Relaxed structures: Mg2Zn3Se3TeS

In Mg2Zn3Se3TeS, every Mg atom was replaced by Be, Ca or Cd. Each began in the structure of Mg2Zn3Se3TeS, and the atoms and the lattice relaxed within its symmetry.

Mg2Zn3Se3TeS (Cm), relaxed in HSE06:
{"group": "Cm", "cell": {"a": 13.782, "b": 4.111, "c": 10.143, "beta": 120.26}, "sites": [["Mg", "2a", 0.1969, 0, 0.7877], ["Mg", "2a", 0.2809, 0.5, 0.1826], ["S", "2a", 0.0899, 0.5, 0.1432], ["Se", "2a", 0.0016, 0, 0.7676], ["Se", "2a", 0.2036, 0, 0.5379], ["Se", "2a", 0.3017, 0.5, 0.9451], ["Te", "2a", 0.4093, 0, 0.3639], ["Zn", "2a", 0.001, 0, 0.0123], ["Zn", "2a", 0.1098, 0.5, 0.3887], ["Zn", "2a", 0.4052, 0, 0.6209]]}

Be2Zn3Se3TeS (Cm), relaxed in PBEsol:
{"group": "Cm", "cell": {"a": 12.748, "b": 3.87, "c": 9.441, "beta": 118.9}, "sites": [["Be", "2a", 0.2025, 0, 0.8053], ["Be", "2a", 0.2772, 0.5, 0.1704], ["S", "2a", 0.1066, 0.5, 0.1513], ["Se", "2a", 0.0161, 0, 0.7638], ["Se", "2a", 0.2041, 0, 0.5704], ["Se", "2a", 0.2899, 0.5, 0.9413], ["Te", "2a", 0.3843, 0, 0.3234], ["Zn", "2a", 0.0035, 0, 0.0138], ["Zn", "2a", 0.1093, 0.5, 0.4], ["Zn", "2a", 0.4065, 0, 0.6104]]}

Be2Zn3Se3TeS (Cm), relaxed in r2SCAN:
{"group": "Cm", "cell": {"a": 12.833, "b": 3.896, "c": 9.504, "beta": 118.87}, "sites": [["Be", "2a", 0.2227, 0, 0.8292], ["Be", "2a", 0.298, 0.5, 0.1954], ["S", "2a", 0.3934, 0, 0.8489], ["Se", "2a", 0.2099, 0, 0.0585], ["Se", "2a", 0.2958, 0.5, 0.4298], ["Se", "2a", 0.4842, 0.5, 0.2365], ["Te", "2a", 0.1152, 0.5, 0.6757], ["Zn", "2a", 0.0935, 0.5, 0.3893], ["Zn", "2a", 0.3907, 0, 0.5999], ["Zn", "2a", 0.4966, 0.5, 0.9868]]}

Ca2Zn3Se3TeS (Cm), relaxed in PBEsol:
{"group": "Cm", "cell": {"a": 15.274, "b": 4.127, "c": 10.817, "beta": 133.28}, "sites": [["Ca", "2a", 0.2597, 0, 0.8753], ["Ca", "2a", 0.3587, 0.5, 0.3045], ["S", "2a", 0.4269, 0, 0.8519], ["Se", "2a", 0.2127, 0, 0.08], ["Se", "2a", 0.2607, 0.5, 0.4488], ["Se", "2a", 0.4679, 0.5, 0.1641], ["Te", "2a", 0.06, 0.5, 0.5957], ["Zn", "2a", 0.0208, 0, 0.9866], ["Zn", "2a", 0.0632, 0.5, 0.3478], ["Zn", "2a", 0.3694, 0, 0.5953]]}

Ca2Zn3Se3TeS (Cm), relaxed in r2SCAN:
{"group": "Cm", "cell": {"a": 15.43, "b": 4.168, "c": 10.964, "beta": 133.46}, "sites": [["Ca", "2a", 0.2574, 0, 0.8734], ["Ca", "2a", 0.3575, 0.5, 0.3016], ["S", "2a", 0.4258, 0, 0.8527], ["Se", "2a", 0.2102, 0, 0.0776], ["Se", "2a", 0.2644, 0.5, 0.4522], ["Se", "2a", 0.4695, 0.5, 0.1664], ["Te", "2a", 0.0607, 0.5, 0.592], ["Zn", "2a", 0.0196, 0, 0.9867], ["Zn", "2a", 0.0668, 0.5, 0.3486], ["Zn", "2a", 0.3681, 0, 0.5987]]}

Cd2Zn3Se3TeS (Cm), relaxed in PBEsol:
{"group": "Cm", "cell": {"a": 13.796, "b": 4.099, "c": 10.139, "beta": 120.2}, "sites": [["Cd", "2a", 0.1926, 0, 0.7805], ["Cd", "2a", 0.2842, 0.5, 0.1898], ["S", "2a", 0.0858, 0.5, 0.1404], ["Se", "2a", 0.2032, 0, 0.5285], ["Se", "2a", 0.3054, 0.5, 0.9474], ["Se", "2a", 0.4962, 0.5, 0.7671], ["Te", "2a", 0.4165, 0, 0.3747], ["Zn", "2a", 0.0017, 0, 0.0133], ["Zn", "2a", 0.11, 0.5, 0.3848], ["Zn", "2a", 0.4046, 0, 0.6235]]}

Cd2Zn3Se3TeS (Cm), relaxed in r2SCAN:
{"group": "Cm", "cell": {"a": 13.917, "b": 4.129, "c": 10.217, "beta": 120.36}, "sites": [["Cd", "2a", 0.1924, 0, 0.7799], ["Cd", "2a", 0.2842, 0.5, 0.1897], ["S", "2a", 0.0856, 0.5, 0.1406], ["Se", "2a", 0.2037, 0, 0.5284], ["Se", "2a", 0.3053, 0.5, 0.9473], ["Se", "2a", 0.4961, 0.5, 0.7675], ["Te", "2a", 0.4169, 0, 0.3752], ["Zn", "2a", 0.001, 0, 0.0129], ["Zn", "2a", 0.11, 0.5, 0.385], ["Zn", "2a", 0.4047, 0, 0.6236]]}

Cd2Zn3Se3TeS (Cm), held on the lattice of Mg2Zn3Se3TeS, relaxed in HSE06:
{"group": "Cm", "cell": {"a": 13.782, "b": 4.111, "c": 10.143, "beta": 120.26}, "sites": [["Cd", "2a", 0.1926, 0, 0.7802], ["Cd", "2a", 0.2845, 0.5, 0.1895], ["S", "2a", 0.0859, 0.5, 0.1404], ["Se", "2a", 0.2032, 0, 0.5288], ["Se", "2a", 0.3046, 0.5, 0.9467], ["Se", "2a", 0.4965, 0.5, 0.7673], ["Te", "2a", 0.4161, 0, 0.3743], ["Zn", "2a", 0.0015, 0, 0.0135], ["Zn", "2a", 0.1102, 0.5, 0.3854], ["Zn", "2a", 0.405, 0, 0.624]]}

Cd2Zn3Se3TeS (Cm), held on the lattice of Mg2Zn3Se3TeS, relaxed in PBEsol:
{"group": "Cm", "cell": {"a": 13.692, "b": 4.067, "c": 10.068, "beta": 120.46}, "sites": [["Cd", "2a", 0.2162, 0, 0.8107], ["Cd", "2a", 0.3082, 0.5, 0.2214], ["S", "2a", 0.4147, 0, 0.86], ["Se", "2a", 0.0034, 0, 0.2317], ["Se", "2a", 0.195, 0, 0.0529], ["Se", "2a", 0.2966, 0.5, 0.4721], ["Te", "2a", 0.0829, 0.5, 0.6243], ["Zn", "2a", 0.0947, 0.5, 0.3755], ["Zn", "2a", 0.39, 0, 0.6155], ["Zn", "2a", 0.4983, 0.5, 0.986]]}

Cd2Zn3Se3TeS (Cm), held on the lattice of Mg2Zn3Se3TeS, relaxed in r2SCAN:
{"group": "Cm", "cell": {"a": 13.74, "b": 4.095, "c": 10.107, "beta": 120.36}, "sites": [["Cd", "2a", 0.216, 0, 0.8105], ["Cd", "2a", 0.3083, 0.5, 0.222], ["S", "2a", 0.4152, 0, 0.8601], ["Se", "2a", 0.0038, 0, 0.2315], ["Se", "2a", 0.1953, 0, 0.0535], ["Se", "2a", 0.2961, 0.5, 0.4727], ["Te", "2a", 0.0826, 0.5, 0.624], ["Zn", "2a", 0.0942, 0.5, 0.3749], ["Zn", "2a", 0.3896, 0, 0.615], ["Zn", "2a", 0.4988, 0.5, 0.9859]]}
